Computed properties of Sn3S5Te (P3m1)

This crystal was modelled from Hf3S5Te (P3m1; itself made from HfS2 by substitution) by replacing Hf by Sn.

Method
VASP relaxed the cell in r2SCAN+rVV10, with PBE PAW potentials (S, Sn_d, Te), a 500 eV cutoff, Gaussian smearing of 0.1 eV. That geometry also served for the hybrid HSE06 (VASP). A copy was also relaxed with rev-vdW-DF2 (VASP).

Computing times, on virtual CPUs of a shared Intel Xeon server
Method | k-points | One run
r2SCAN+rVV10 (VASP) | 11×11×2 | 2.7 min on 4 CPUs
rev-vdW-DF2 (VASP) | 11×11×2 | 2.7 min on 2 CPUs
r2SCAN+rVV10 (VASP, second run) | 11×11×2 | 19 min on 1 CPU
TM (VASP) | 11×11×2 | 43 min on 1 CPU
HSE06 (VASP) | 10×10×2 | 21 min on 16 CPUs
One run is the wall time to compute the 9-atom cell from scratch, at fixed geometry with those k-points, plus any analysis of its bands, orbitals and charges, which differs between methods. HSE06 (VASP) takes its exact exchange from every second k-point along each axis.

The formation energy's elemental references include the S8 molecule. HSE06 tends to make a metal's bands too wide and its moments too large, so a GGA is often nearer to measurement. The density of states is a broadened average over interpolated bands, and can be 20% or more from the value at the Fermi level itself.

Structure
data_Sn3S5Te
_symmetry_space_group_name_H-M 'P3m1'
_symmetry_Int_Tables_number 156
_cell_length_a 3.728
_cell_length_b 3.728
_cell_length_c 18.325
_cell_angle_alpha 90
_cell_angle_beta 90
_cell_angle_gamma 120
loop_
_atom_site_label
_atom_site_fract_x
_atom_site_fract_y
_atom_site_fract_z
S1 0.6667 0.3333 0.2652
S2 0.6667 0.3333 0.5853
S3 0.3333 0.6667 0.423
S4 0.6667 0.3333 0.9041
S5 0.3333 0.6667 0.7428
Te1 0.3333 0.6667 0.0878
Sn1 0 0 0.9832
Sn2 0 0 0.3445
Sn3 0 0 0.6641

Properties
Method | Formation energy (eV/atom) | Volume per atom (Å³) | Density of states at E_F (states/eV per atom)
r2SCAN+rVV10 | −0.459 | 24.51 | 0.17
HSE06 | n/a | n/a | 0.10
rev-vdW-DF2 | −0.407 | 24.37 | 0.25

It has no band gap in r2SCAN+rVV10, and the states at the Fermi level are mainly Te p, Sn s and S p. It has none in HSE06 either.